Relaxed structures: Ta2TiMoC2

In Ta2TiMoC2, one Ti atom in 4 was replaced by Mn, Nb or W. All runs used one cell of 24 atoms, in which the atoms and the lattice relaxed.

Mn substituting for Ti in Ta2TiMoC2 (P3m1), 1 in 4, spin-polarized, relaxed in r2SCAN (VASP):
{"group": "P3m1", "cell": {"a": 6.141, "c": 9.661}, "sites": [["C", "1b", "1/3", "2/3", 0.001], ["C", "1b", "1/3", "2/3", 0.4998], ["C", "3d", 0.3329, 0.1664, 0.0019], ["C", "3d", 0.334, 0.167, 0.4986], ["Mn", "1a", 0, 0, 0.6173], ["Mo", "1c", "2/3", "1/3", 0.3741], ["Mo", "3d", 0.1657, 0.3315, 0.3774], ["Ta", "1a", 0, 0, 0.1318], ["Ta", "1c", "2/3", "1/3", 0.8726], ["Ta", "3d", 0.0002, 0.5001, 0.1323], ["Ta", "3d", 0.166, 0.332, 0.8703], ["Ti", "3d", 0.5011, 0.0023, 0.6206]]}

Mn substituting for Ti in Ta2TiMoC2 (P3m1), 1 in 4, spin-polarized, relaxed in PBEsol (VASP):
{"group": "P3m1", "cell": {"a": 6.096, "c": 9.55}, "sites": [["C", "1b", "1/3", "2/3", 0.4998], ["C", "1b", "1/3", "2/3", 0.9996], ["C", "3d", 0.3301, 0.1651, 0.5023], ["C", "3d", 0.333, 0.1665, 0.0005], ["Mn", "1a", 0, 0, 0.6059], ["Mo", "1c", "2/3", "1/3", 0.3804], ["Mo", "3d", 0.1654, 0.3307, 0.3792], ["Ta", "1a", 0, 0, 0.1313], ["Ta", "1c", "2/3", "1/3", 0.8726], ["Ta", "3d", 0.0004, 0.5002, 0.132], ["Ta", "3d", 0.1657, 0.3315, 0.8676], ["Ti", "3d", 0.5003, 0.0005, 0.6219]]}

Nb substituting for Ti in Ta2TiMoC2 (P3m1), 1 in 4, relaxed in r2SCAN (VASP):
{"group": "P3m1", "cell": {"a": 6.168, "c": 9.708}, "sites": [["C", "1b", "1/3", "2/3", 0.0032], ["C", "1b", "1/3", "2/3", 0.4972], ["C", "3d", 0.3335, 0.1667, 0.0023], ["C", "3d", 0.3359, 0.168, 0.4969], ["Mo", "1c", "2/3", "1/3", 0.3759], ["Mo", "3d", 0.1671, 0.3342, 0.3754], ["Nb", "1a", 0, 0, 0.6222], ["Ta", "1a", 0, 0, 0.1321], ["Ta", "1c", "2/3", "1/3", 0.8715], ["Ta", "3d", 0.1672, 0.3344, 0.8723], ["Ta", "3d", 0.5001, 0.0003, 0.1323], ["Ti", "3d", 0.0002, 0.5001, 0.62]]}

Nb substituting for Ti in Ta2TiMoC2 (P3m1), 1 in 4, relaxed in PBEsol (VASP):
{"group": "P3m1", "cell": {"a": 6.129, "c": 9.648}, "sites": [["C", "1b", "1/3", "2/3", 0.0029], ["C", "1b", "1/3", "2/3", 0.4974], ["C", "3d", 0.3335, 0.1668, 0.0021], ["C", "3d", 0.336, 0.168, 0.497], ["Mo", "1c", "2/3", "1/3", 0.3764], ["Mo", "3d", 0.1671, 0.3342, 0.3762], ["Nb", "1a", 0, 0, 0.6219], ["Ta", "1a", 0, 0, 0.1322], ["Ta", "1c", "2/3", "1/3", 0.8713], ["Ta", "3d", 0.1672, 0.3344, 0.8723], ["Ta", "3d", 0.5002, 0.0003, 0.1324], ["Ti", "3d", 0.0005, 0.5003, 0.6193]]}

W substituting for Ti in Ta2TiMoC2 (P3m1), 1 in 4, relaxed in r2SCAN (VASP):
{"group": "P3m1", "cell": {"a": 6.16, "c": 9.648}, "sites": [["C", "1b", "1/3", "2/3", 0.0019], ["C", "1b", "1/3", "2/3", 0.4978], ["C", "3d", 0.3331, 0.1666, 0.0013], ["C", "3d", 0.3332, 0.1666, 0.4991], ["Mo", "1c", "2/3", "1/3", 0.3789], ["Mo", "3d", 0.1668, 0.3336, 0.3761], ["Ta", "1a", 0, 0, 0.1315], ["Ta", "1c", "2/3", "1/3", 0.8731], ["Ta", "3d", 0.0003, 0.5001, 0.1321], ["Ta", "3d", 0.1666, 0.3331, 0.8697], ["Ti", "3d", 0.0005, 0.5002, 0.6209], ["W", "1a", 0, 0, 0.6191]]}

W substituting for Ti in Ta2TiMoC2 (P3m1), 1 in 4, relaxed in PBEsol (VASP):
{"group": "P3m1", "cell": {"a": 6.122, "c": 9.595}, "sites": [["C", "1b", "1/3", "2/3", 0.0016], ["C", "1b", "1/3", "2/3", 0.4979], ["C", "3d", 0.3331, 0.1666, 0.0011], ["C", "3d", 0.3336, 0.1668, 0.4992], ["Mo", "1c", "2/3", "1/3", 0.3793], ["Mo", "3d", 0.1668, 0.3337, 0.3769], ["Ta", "1a", 0, 0, 0.1316], ["Ta", "1c", "2/3", "1/3", 0.8727], ["Ta", "3d", 0.0002, 0.5001, 0.1321], ["Ta", "3d", 0.1666, 0.3331, 0.8697], ["Ti", "3d", 0.0008, 0.5004, 0.6203], ["W", "1a", 0, 0, 0.619]]}
